Relaxed structures: WReS2Se2

In WReS2Se2, every W atom was replaced by Nb, Mo or Sn. Each began in the structure of WReS2Se2, and the atoms and the lattice relaxed within its symmetry.

WReS2Se2 (P3m1), unstable to distortion according to a learned potential, relaxed in optB88-vdW (CP2K):
{"group": "P3m1", "cell": {"a": 3.254, "c": 12.849}, "sites": [["Re", "1c", "2/3", "1/3", 0.7661], ["S", "1b", "1/3", "2/3", 0.8802], ["S", "1c", "2/3", "1/3", 0.1173], ["Se", "1b", "1/3", "2/3", 0.6271], ["Se", "1c", "2/3", "1/3", 0.372], ["W", "1b", "1/3", "2/3", 0.2372]]}

NbReS2Se2 (P3m1), unstable to distortion according to a learned potential, relaxed in PBE+D3(BJ) (VASP):
{"group": "P3m1", "cell": {"a": 3.32, "c": 11.92}, "sites": [["Nb", "1b", "1/3", "2/3", 0.2412], ["Re", "1c", "2/3", "1/3", 0.7593], ["S", "1b", "1/3", "2/3", 0.8791], ["S", "1c", "2/3", "1/3", 0.1127], ["Se", "1b", "1/3", "2/3", 0.621], ["Se", "1c", "2/3", "1/3", 0.3867]]}

NbReS2Se2 (P3m1), unstable to distortion according to a learned potential, relaxed in optB88-vdW (CP2K):
{"group": "P3m1", "cell": {"a": 3.381, "c": 12.325}, "sites": [["Nb", "1b", "1/3", "2/3", 0.2387], ["Re", "1c", "2/3", "1/3", 0.7614], ["S", "1b", "1/3", "2/3", 0.8766], ["S", "1c", "2/3", "1/3", 0.115], ["Se", "1b", "1/3", "2/3", 0.6283], ["Se", "1c", "2/3", "1/3", 0.38]]}

MoReS2Se2 (P3m1), unstable to distortion according to a learned potential, relaxed in optB88-vdW (CP2K):
{"group": "P3m1", "cell": {"a": 3.259, "c": 12.75}, "sites": [["Mo", "1b", "1/3", "2/3", 0.2375], ["Re", "1c", "2/3", "1/3", 0.7656], ["S", "1b", "1/3", "2/3", 0.8805], ["S", "1c", "2/3", "1/3", 0.1172], ["Se", "1b", "1/3", "2/3", 0.6263], ["Se", "1c", "2/3", "1/3", 0.373]]}

SnReS2Se2 (P3m1), unstable to distortion according to a learned potential, relaxed in optB88-vdW (CP2K):
{"group": "P3m1", "cell": {"a": 3.544, "c": 12.317}, "sites": [["Re", "1c", "2/3", "1/3", 0.7618], ["S", "1b", "1/3", "2/3", 0.8728], ["S", "1c", "2/3", "1/3", 0.1057], ["Se", "1b", "1/3", "2/3", 0.6338], ["Se", "1c", "2/3", "1/3", 0.3875], ["Sn", "1b", "1/3", "2/3", 0.2384]]}
